Relaxed structures: YWO4

Biaxial strain was applied to YWO4 in the (001) plane. Positive strain is tensile. Indices refer to the conventional cell of the ordered crystal (Cmmm). On the tetragonal axes of the simpler crystal in which Y and W aren't told apart, (001) is of the type {001}. The atoms and the rest of the lattice relaxed, so that the only stress is the imposed one.

YWO4 (Cmmm), relaxed in BEEF-vdW (VASP):
{"group": "Cmmm", "cell": {"a": 6.861, "b": 7.026, "c": 3.331}, "sites": [["O", "4h", 0.2217, 0, 0.5], ["O", "4i", 0, 0.3249, 0], ["W", "2c", 0, 0.5, 0.5], ["Y", "2a", 0, 0, 0]]}

YWO4 (Cmmm), relaxed in HSE06 (our DFT code):
{"group": "Cmmm", "cell": {"a": 6.786, "b": 6.945, "c": 3.283}, "sites": [["O", "4h", 0.2228, 0, 0.5], ["O", "4i", 0, 0.326, 0], ["W", "2c", 0, 0.5, 0.5], ["Y", "2a", 0, 0, 0]]}

YWO4 (Cmmm), -1% biaxial strain in the (001) plane, relaxed in r2SCAN (our DFT code):
{"group": "Cmmm", "cell": {"a": 6.732, "b": 6.872, "c": 3.325}, "sites": [["O", "4h", 0.2207, 0, 0.5], ["O", "4i", 0, 0.3269, 0], ["W", "2c", 0, 0.5, 0.5], ["Y", "2a", 0, 0, 0]]}

YWO4 (Cmmm), -1% biaxial strain in the (001) plane, relaxed in PBEsol (our DFT code):
{"group": "Cmmm", "cell": {"a": 6.72, "b": 6.84, "c": 3.312}, "sites": [["O", "4h", 0.2198, 0, 0.5], ["O", "4i", 0, 0.3269, 0], ["W", "2c", 0, 0.5, 0.5], ["Y", "2a", 0, 0, 0]]}

YWO4 (Cmmm), -1% biaxial strain in the (001) plane, relaxed in BEEF-vdW (VASP):
{"group": "Cmmm", "cell": {"a": 6.793, "b": 6.956, "c": 3.356}, "sites": [["O", "4h", 0.2202, 0, 0.5], ["O", "4i", 0, 0.3255, 0], ["W", "2c", 0, 0.5, 0.5], ["Y", "2a", 0, 0, 0]]}

YWO4 (Cmmm), -1% biaxial strain in the (001) plane, relaxed in HSE06 (our DFT code):
{"group": "Cmmm", "cell": {"a": 6.718, "b": 6.876, "c": 3.312}, "sites": [["O", "4h", 0.2212, 0, 0.5], ["O", "4i", 0, 0.3273, 0], ["W", "2c", 0, 0.5, 0.5], ["Y", "2a", 0, 0, 0]]}

YWO4 (Cmmm), -2% biaxial strain in the (001) plane, relaxed in r2SCAN (our DFT code):
{"group": "Cmmm", "cell": {"a": 6.664, "b": 6.802, "c": 3.35}, "sites": [["O", "4h", 0.2191, 0, 0.5], ["O", "4i", 0, 0.3275, 0], ["W", "2c", 0, 0.5, 0.5], ["Y", "2a", 0, 0, 0]]}

YWO4 (Cmmm), -2% biaxial strain in the (001) plane, relaxed in PBEsol (our DFT code):
{"group": "Cmmm", "cell": {"a": 6.652, "b": 6.771, "c": 3.338}, "sites": [["O", "4h", 0.2182, 0, 0.5], ["O", "4i", 0, 0.3275, 0], ["W", "2c", 0, 0.5, 0.5], ["Y", "2a", 0, 0, 0]]}

YWO4 (Cmmm), -2% biaxial strain in the (001) plane, relaxed in BEEF-vdW (VASP):
{"group": "Cmmm", "cell": {"a": 6.724, "b": 6.886, "c": 3.381}, "sites": [["O", "4h", 0.2187, 0, 0.5], ["O", "4i", 0, 0.3262, 0], ["W", "2c", 0, 0.5, 0.5], ["Y", "2a", 0, 0, 0]]}

YWO4 (Cmmm), -2% biaxial strain in the (001) plane, relaxed in HSE06 (our DFT code):
{"group": "Cmmm", "cell": {"a": 6.651, "b": 6.806, "c": 3.345}, "sites": [["O", "4h", 0.2192, 0, 0.5], ["O", "4i", 0, 0.3296, 0], ["W", "2c", 0, 0.5, 0.5], ["Y", "2a", 0, 0, 0]]}

YWO4 (Cmmm), -3% biaxial strain in the (001) plane, relaxed in r2SCAN (our DFT code):
{"group": "Cmmm", "cell": {"a": 6.596, "b": 6.733, "c": 3.373}, "sites": [["O", "4h", 0.2175, 0, 0.5], ["O", "4i", 0, 0.3279, 0], ["W", "2c", 0, 0.5, 0.5], ["Y", "2a", 0, 0, 0]]}

YWO4 (Cmmm), -3% biaxial strain in the (001) plane, relaxed in PBEsol (our DFT code):
{"group": "Cmmm", "cell": {"a": 6.584, "b": 6.702, "c": 3.362}, "sites": [["O", "4h", 0.2166, 0, 0.5], ["O", "4i", 0, 0.3279, 0], ["W", "2c", 0, 0.5, 0.5], ["Y", "2a", 0, 0, 0]]}

YWO4 (Cmmm), -3% biaxial strain in the (001) plane, relaxed in BEEF-vdW (VASP):
{"group": "Cmmm", "cell": {"a": 6.655, "b": 6.816, "c": 3.406}, "sites": [["O", "4h", 0.2171, 0, 0.5], ["O", "4i", 0, 0.3267, 0], ["W", "2c", 0, 0.5, 0.5], ["Y", "2a", 0, 0, 0]]}

YWO4 (Cmmm), -3% biaxial strain in the (001) plane, relaxed in HSE06 (our DFT code):
{"group": "Cmmm", "cell": {"a": 6.583, "b": 6.737, "c": 3.368}, "sites": [["O", "4h", 0.2176, 0, 0.5], ["O", "4i", 0, 0.33, 0], ["W", "2c", 0, 0.5, 0.5], ["Y", "2a", 0, 0, 0]]}

YWO4 (Cmmm), -3% biaxial strain in the (001) plane, other dimensions held, relaxed in r2SCAN (our DFT code):
{"group": "Cmmm", "cell": {"a": 6.596, "b": 6.733, "c": 3.299}, "sites": [["O", "4h", 0.2181, 0, 0.5], ["O", "4i", 0, 0.3262, 0], ["W", "2c", 0, 0.5, 0.5], ["Y", "2a", 0, 0, 0]]}

YWO4 (Cmmm), -3% biaxial strain in the (001) plane, other dimensions held, relaxed in PBEsol (our DFT code):
{"group": "Cmmm", "cell": {"a": 6.584, "b": 6.702, "c": 3.285}, "sites": [["O", "4h", 0.2172, 0, 0.5], ["O", "4i", 0, 0.3261, 0], ["W", "2c", 0, 0.5, 0.5], ["Y", "2a", 0, 0, 0]]}

YWO4 (Cmmm), -3% biaxial strain in the (001) plane, other dimensions held, relaxed in BEEF-vdW (VASP):
{"group": "Cmmm", "cell": {"a": 6.655, "b": 6.816, "c": 3.33}, "sites": [["O", "4h", 0.2176, 0, 0.5], ["O", "4i", 0, 0.3249, 0], ["W", "2c", 0, 0.5, 0.5], ["Y", "2a", 0, 0, 0]]}

YWO4 (Cmmm), -3% biaxial strain in the (001) plane, other dimensions held, relaxed in HSE06 (our DFT code):
{"group": "Cmmm", "cell": {"a": 6.583, "b": 6.737, "c": 3.282}, "sites": [["O", "4h", 0.2185, 0, 0.5], ["O", "4i", 0, 0.3265, 0], ["W", "2c", 0, 0.5, 0.5], ["Y", "2a", 0, 0, 0]]}
